Relaxed structures: IF3

Shear strain was applied to IF3 between [001] and [010]. The strain is the decrease of the right angle between them, in hundredths of a radian. Only the atoms relaxed in the strained cells.

IF3 (Cmc21), relaxed in rev-vdW-DF2 (Quantum ESPRESSO):
{"group": "Cmc2_1", "cell": {"a": 5.309, "b": 7.799, "c": 6.838}, "sites": [["F", "4a", 0, 0.1016, 0.901], ["F", "4a", 0, 0.2334, 0.4943], ["F", "4a", 0, 0.379, 0.1454], ["I", "4a", 0, 0.1407, 0.2294]]}

IF3 (Cmc21), +1.5% shear strain between [001] and [010], relaxed in rev-vdW-DF2 (Quantum ESPRESSO):
{"group": "Cm", "cell": {"a": 7.779, "b": 5.319, "c": 6.836, "beta": 90.86}, "sites": [["F", "2a", 0.1042, 0, 0.1004], ["F", "2a", 0.1222, 0.5, 0.3484], ["F", "2a", 0.2287, 0, 0.5071], ["F", "2a", 0.2691, 0.5, 0.0041], ["F", "2a", 0.3798, 0, 0.8562], ["F", "2a", 0.3948, 0.5, 0.6002], ["I", "2a", 0.1397, 0, 0.7728], ["I", "2a", 0.3615, 0.5, 0.2709]]}

IF3 (Cmc21), +3% shear strain between [001] and [010], relaxed in rev-vdW-DF2 (Quantum ESPRESSO):
{"group": "Cm", "cell": {"a": 7.78, "b": 5.319, "c": 6.837, "beta": 91.72}, "sites": [["F", "2a", 0.1049, 0, 0.1009], ["F", "2a", 0.1237, 0.5, 0.3438], ["F", "2a", 0.2257, 0, 0.5084], ["F", "2a", 0.2696, 0.5, 0.0027], ["F", "2a", 0.3804, 0, 0.8588], ["F", "2a", 0.3932, 0.5, 0.6006], ["I", "2a", 0.1395, 0, 0.7742], ["I", "2a", 0.363, 0.5, 0.2705]]}

IF3 (Cmc21), +4.5% shear strain between [001] and [010], relaxed in rev-vdW-DF2 (Quantum ESPRESSO):
{"group": "Cm", "cell": {"a": 7.781, "b": 5.319, "c": 6.838, "beta": 92.58}, "sites": [["F", "2a", 0.1065, 0, 0.1021], ["F", "2a", 0.1255, 0.5, 0.3381], ["F", "2a", 0.2215, 0, 0.5099], ["F", "2a", 0.2717, 0.5, 0.0011], ["F", "2a", 0.3804, 0, 0.861], ["F", "2a", 0.3908, 0.5, 0.6011], ["I", "2a", 0.1385, 0, 0.7761], ["I", "2a", 0.3651, 0.5, 0.2705]]}
